Relaxed structures: MoSe2

One point defect at a time was put into MoSe2: Se vacancy (site 1 of 2); Mo vacancy; Mo interstitial. The perfect cell has 36 atoms. Its lattice was held, and the atoms relaxed.

MoSe2 (R3m), relaxed in rVV10:
{"group": "R3m", "cell": {"a": 3.36, "c": 19.597}, "sites": [["Mo", "3a", 0, 0, 0.3332], ["Se", "3a", 0, 0, 0.5806], ["Se", "3a", 0, 0, 0.7525]]}

A neutral Se vacancy (site 1 of 2) in MoSe2 (R3m), 36-atom cell, relaxed in rVV10:
35
Lattice="-5.0405 -4.8502 6.5323 -5.0405 4.8502 -6.5323 5.0405 -6.7903 -6.5323" pbc="T T T"
Se 1.703 -4.855 -8.222
Se -1.68 -4.843 -8.194
Se -3.357 -1.94 -8.185
Se -0.003 -1.94 -8.185
Mo 3.36 -5.911 -6.583
Mo -3.389 -5.842 -6.536
Mo 0.028 -5.842 -6.536
Mo -5.049 -2.922 -6.513
Mo -1.68 -2.908 -6.495
Mo 1.689 -2.922 -6.513
Mo -3.371 0.012 -6.502
Se -3.443 -7.762 -4.854
Se 0.083 -7.762 -4.854
Se -5.092 -4.935 -4.859
Se -1.68 -4.883 -4.852
Se 1.732 -4.935 -4.859
Se -5.089 1.062 -4.851
Se -3.379 -1.944 -4.823
Se 0.019 -1.944 -4.823
Se -1.68 0.979 -4.822
Se -1.68 -0.975 -1.771
Se -0.023 -9.705 -1.69
Se -1.68 -6.786 -1.662
Se -3.373 -3.859 -1.687
Se 0.013 -3.859 -1.687
Se -8.409 -0.99 -1.688
Se -5.032 -0.99 -1.688
Se -6.721 -3.882 -1.649
Mo -5.03 -4.838 0.03
Mo -1.68 -4.809 -0.001
Mo -6.721 -1.938 0.022
Mo -3.291 -1.895 -0.047
Mo -0.069 -1.895 -0.047
Se -1.68 -6.769 1.689
Se -3.312 -3.788 1.681

A neutral Mo vacancy in MoSe2 (R3m), 36-atom cell, spin-polarized, relaxed in rVV10:
35
Lattice="-5.0405 -4.8502 6.5323 -5.0405 4.8502 -6.5323 5.0405 -6.7903 -6.5323" pbc="T T T"
Se -1.664 -4.833 -8.222
Se 1.664 -4.833 -8.222
Se -3.358 -1.967 -8.225
Se 0 -1.923 -8.217
Mo -3.321 -5.82 -6.527
Mo 0 -5.809 -6.528
Mo 3.321 -5.82 -6.527
Mo -1.671 -2.903 -6.526
Mo 1.671 -2.903 -6.526
Mo -3.374 -0.04 -6.528
Se -3.357 -7.767 -4.888
Se 3.357 -7.767 -4.888
Se -5.04 -4.883 -4.852
Se -5.04 0.971 -4.884
Se -1.704 0.978 -4.851
Se 0 -7.742 -4.835
Se -1.662 -4.835 -4.833
Se 1.662 -4.835 -4.833
Se -3.363 -1.965 -4.837
Se 0 -1.921 -4.838
Se 0 -9.737 -1.675
Se -1.683 -6.817 -1.693
Se -6.741 -3.872 -1.672
Se -3.34 -3.872 -1.672
Se -8.391 -0.969 -1.654
Se -1.69 -0.969 -1.654
Se -5.04 -0.939 -1.704
Se 0 -3.873 -1.641
Mo 0 -7.784 0
Mo -1.666 -4.891 0.004
Mo -5.04 -4.835 0.006
Mo -6.71 -1.91 -0.002
Mo -3.371 -1.91 -0.002
Se -1.677 -6.815 1.696
Se -3.336 -3.873 1.681

A neutral Mo interstitial in MoSe2 (R3m), 36-atom cell, relaxed in rVV10:
37
Lattice="-5.0405 -4.8502 6.5323 -5.0405 4.8502 -6.5323 5.0405 -6.7903 -6.5323" pbc="T T T"
Mo 0 -3.878 -10.029
Se -1.638 -4.834 -8.179
Se 1.638 -4.834 -8.179
Se -3.358 -1.957 -8.217
Se 0 -1.976 -8.18
Mo -3.4 -5.776 -6.562
Mo 3.4 -5.776 -6.562
Mo -3.31 -0.011 -6.553
Mo 0 -5.847 -6.47
Mo -5.04 -2.911 -6.519
Mo -1.696 -2.896 -6.484
Mo -5.04 2.908 -6.452
Se 0 -7.804 -4.85
Se -3.243 -7.692 -4.824
Se 3.243 -7.692 -4.824
Se -5.04 -4.852 -4.834
Se -1.693 -4.847 -4.826
Se 1.693 -4.847 -4.826
Se -3.365 -1.933 -4.828
Se 0 -1.916 -4.824
Se -5.04 0.847 -4.843
Se -1.674 0.967 -4.846
Se 0 -9.674 -1.724
Se -1.682 -6.807 -1.685
Se -6.71 -3.887 -1.726
Se -3.371 -3.886 -1.726
Se 0 -3.854 -1.655
Se -8.441 -0.985 -1.66
Se -1.64 -0.985 -1.66
Se -5.04 -0.949 -1.696
Mo -3.345 -7.746 0.048
Mo -1.731 -4.861 -0.021
Mo -5.04 -4.834 -0.01
Mo -6.703 -1.982 -0.031
Mo -3.377 -1.982 -0.031
Se -1.676 -6.783 1.704
Se -3.366 -3.883 1.686
